Relaxed structures: CoPtNi5

Films of CoPtNi5 with (11-20) faces were cut to different thicknesses. Each has the bulk's composition, and bare surfaces. The in-plane lattice was held at the bulk's, and all atoms relaxed.

The (11-20) surface of CoPtNi5 (R3m), 3.8 Å film, spin-polarized, relaxed in PBEsol:
21
Lattice="14.2246 0 0 -0.4548 4.3821 0 0 0 15.5437" pbc="T T F"
Pt 3.645 4.059 6.387
Ni 10.16 0.322 6.649
Ni 1.837 0.932 6.616
Ni 5.904 2.818 6.624
Ni 7.997 1.554 6.653
Ni 13.945 2.206 6.65
Co 11.819 3.446 6.677
Ni 14.17 0.003 7.772
Ni 6.101 0.596 7.772
Co 12.048 1.264 7.772
Pt 3.867 1.867 7.772
Ni 9.915 2.52 7.772
Ni 1.64 3.146 7.772
Ni 7.794 3.753 7.772
Ni 10.16 0.322 8.895
Ni 1.837 0.932 8.927
Ni 7.997 1.554 8.89
Ni 13.945 2.206 8.893
Ni 5.904 2.818 8.919
Co 11.819 3.446 8.867
Pt 3.645 4.059 9.156

The (11-20) surface of CoPtNi5 (R3m), 5.1 Å film, spin-polarized, relaxed in PBEsol:
28
Lattice="14.2246 0 0 -0.4548 4.3821 0 0 0 16.8155" pbc="T T F"
Pt 3.65 4.066 6.334
Ni 10.159 0.293 6.721
Ni 1.82 0.935 6.663
Ni 8.017 1.557 6.7
Ni 13.92 2.212 6.709
Ni 5.919 2.825 6.66
Co 11.823 3.452 6.761
Ni 14.182 0.014 7.741
Ni 6.118 0.599 7.719
Co 12.04 1.26 7.746
Pt 3.87 1.874 7.683
Ni 9.915 2.5 7.726
Ni 1.63 3.156 7.718
Ni 7.778 3.742 7.765
Ni 10.142 0.309 9.09
Ni 1.857 0.965 9.097
Ni 8.005 1.551 9.05
Ni 13.955 2.205 9.075
Ni 5.891 2.79 9.096
Co 11.813 3.451 9.07
Pt 3.642 4.065 9.132
Ni 14.148 0.021 10.106
Co 12.05 1.261 10.054
Ni 9.932 2.484 10.095
Ni 7.79 3.748 10.115
Ni 6.147 0.634 10.155
Ni 1.592 3.126 10.153
Pt 3.877 1.874 10.482

The (11-20) surface of CoPtNi5 (R3m), 6.4 Å film, spin-polarized, relaxed in PBEsol:
35
Lattice="14.2246 0 0 -0.4548 4.3821 0 0 0 18.0874" pbc="T T F"
Pt 3.648 4.066 6.317
Ni 1.804 0.91 6.65
Ni 10.166 0.316 6.726
Ni 8.03 1.576 6.716
Ni 13.909 2.183 6.718
Ni 5.938 2.842 6.652
Co 11.814 3.447 6.753
Pt 3.869 1.874 7.614
Ni 6.123 0.625 7.725
Ni 1.62 3.123 7.728
Co 12.045 1.257 7.805
Ni 9.918 2.512 7.782
Ni 7.79 3.762 7.787
Ni 13.713 4.375 7.776
Ni 10.145 0.317 9.044
Ni 1.839 0.938 9.044
Ni 7.984 1.552 9.044
Ni 13.965 2.205 9.044
Ni 5.903 2.809 9.044
Co 11.814 3.445 9.044
Pt 3.648 4.067 9.044
Co 12.045 1.257 10.282
Ni 9.918 2.512 10.306
Ni 7.79 3.762 10.3
Ni 13.713 4.375 10.311
Ni 6.123 0.625 10.363
Ni 1.62 3.123 10.359
Pt 3.869 1.874 10.473
Co 11.814 3.447 11.334
Ni 10.166 0.316 11.361
Ni 1.804 0.91 11.438
Ni 8.03 1.576 11.371
Ni 13.909 2.183 11.369
Ni 5.938 2.842 11.436
Pt 3.648 4.066 11.77
